Computed properties of Y4Ga5Ge (C2/m)

Y4Ga5Ge was built from Y2Ge3 (Immm) by replacing 83.3% of the Ge by Si in an ordered pattern, then replacing Si by Ga.

Method
VASP relaxed the cell in r2SCAN, with PBE PAW potentials (Ga_d, Ge_d, Y_sv), a 500 eV cutoff, Gaussian smearing of 0.1 eV. A copy was also relaxed with PBEsol (VASP) and the machine-learned potential PET-MAD-S 1.6.

Computing times, on virtual CPUs of a shared Intel Xeon server
Method | k-points | One run
r2SCAN (VASP) | 7×7×5 | not given
r2SCAN (GPAW) | 7×7×5 | 6.7 min on 8 CPUs
PBEsol (VASP) | 7×7×5 | not given
PET-MAD-S 1.6 | n/a | under 1 s on 1 CPU
One run is the wall time to compute the 10-atom cell from scratch, at fixed geometry with those k-points, plus any analysis of its bands, orbitals and charges, which differs between methods.

The density of states is a broadened average over interpolated bands, and can be 20% or more from the value at the Fermi level itself.

Structure
The crystal is monoclinic (C2/m). Its primitive cell in extended XYZ format, in Å:
10
Lattice="1.4562 4.4748 3.3354 -1.4562 4.4748 -3.3354 -7.2797 0 0.0011" pbc="T T T"
Ga -4.732 4.475 1.669
Ga -7.255 4.475 -2.395
Ga -2.202 4.475 0.971
Ga -5.12 4.475 -0.939
Ga 0.018 4.475 2.365
Ge -2.548 4.475 -1.667
Y -0.007 6.446 0.022
Y -3.633 1.971 -0.021
Y -0.007 2.504 0.022
Y -3.633 6.979 -0.021

Stability
At 0 K, PET-MAD-S 1.6 finds no imaginary vibration in a supercell of 80 atoms.

Properties
Property | r2SCAN | PBEsol | PET-MAD-S 1.6
Formation energy (eV/atom) | −0.674 | −0.645 | −0.678
Volume per atom (Å³) | 21.73 | 21.08 | 21.50
Bulk modulus (GPa) | n/a | n/a | 67
Density of states at E_F (states/eV per atom) | 0.67 | 0.77 | n/a

It has no band gap in r2SCAN, and the states at the Fermi level are mainly Y d and Ga p.